Tetragonal MoFePt2 from first principles

This crystal was derived from MoFePd2 (P4/mmm; itself made from NiMn by substitution) by replacing Pd by Pt.

Structure relaxed by PBE in the program VASP. Also run on that structure: r2SCAN (GPAW). Relaxed separately: the machine-learned potential MACE-MPA-0.

Computing times, on virtual CPUs of a shared server
Method | k-points | One run
PBE (VASP) | 13×13×5 | not given
r2SCAN (GPAW) | 13×13×5 | 5 min on 8 CPUs
MACE-MPA-0 | n/a | under 1 s on 1 CPU
One run is the wall time to compute the 4-atom cell from scratch, at fixed geometry with those k-points, plus any analysis of its bands, orbitals and charges, which differs between methods.

The density of states is a broadened average over interpolated bands, and can be 20% or more from the value at the Fermi level itself. Bulk MoFePt2 was computed with parallel spins. At its relaxed geometry under PBE, the lower of two antiparallel starts ends within 15 meV per magnetic atom, so the true order is left open.

data_MoFePt2
_symmetry_space_group_name_H-M 'P4/mmm'
_symmetry_Int_Tables_number 123
_cell_length_a 2.74
_cell_length_b 2.74
_cell_length_c 7.828
_cell_angle_alpha 90
_cell_angle_beta 90
_cell_angle_gamma 90
loop_
_atom_site_label
_atom_site_fract_x
_atom_site_fract_y
_atom_site_fract_z
Fe1 0 0 0.5
Mo1 0 0 0
Pt1 0.5 0.5 0.2567

Property | Method and value
Formation energy (eV/atom) | PBE gives −0.275, MACE-MPA-0 gives −0.281
Spin moment per atom (μB) | PBE gives 0.84, r2SCAN gives 0.89
Volume per atom (Å³) | PBE gives 14.70, MACE-MPA-0 gives 14.75
Bulk modulus (GPa) | PBE gives 232, MACE-MPA-0 gives 252
Density of states at E_F (states/eV per atom) | PBE gives 0.64, r2SCAN gives 0.51
Shear modulus (GPa) | PBE gives 124, MACE-MPA-0 gives 122

It has no band gap in PBE, and the states at the Fermi level are mainly Fe d, Pt d and Mo d. The force field EAM disagrees on the shear modulus, giving 49 GPa. Local-orbital PBE in the program CP2K has no result, as it didn't converge within the allowed steps.

At 0 K, PBE finds no imaginary vibration at the zone centre.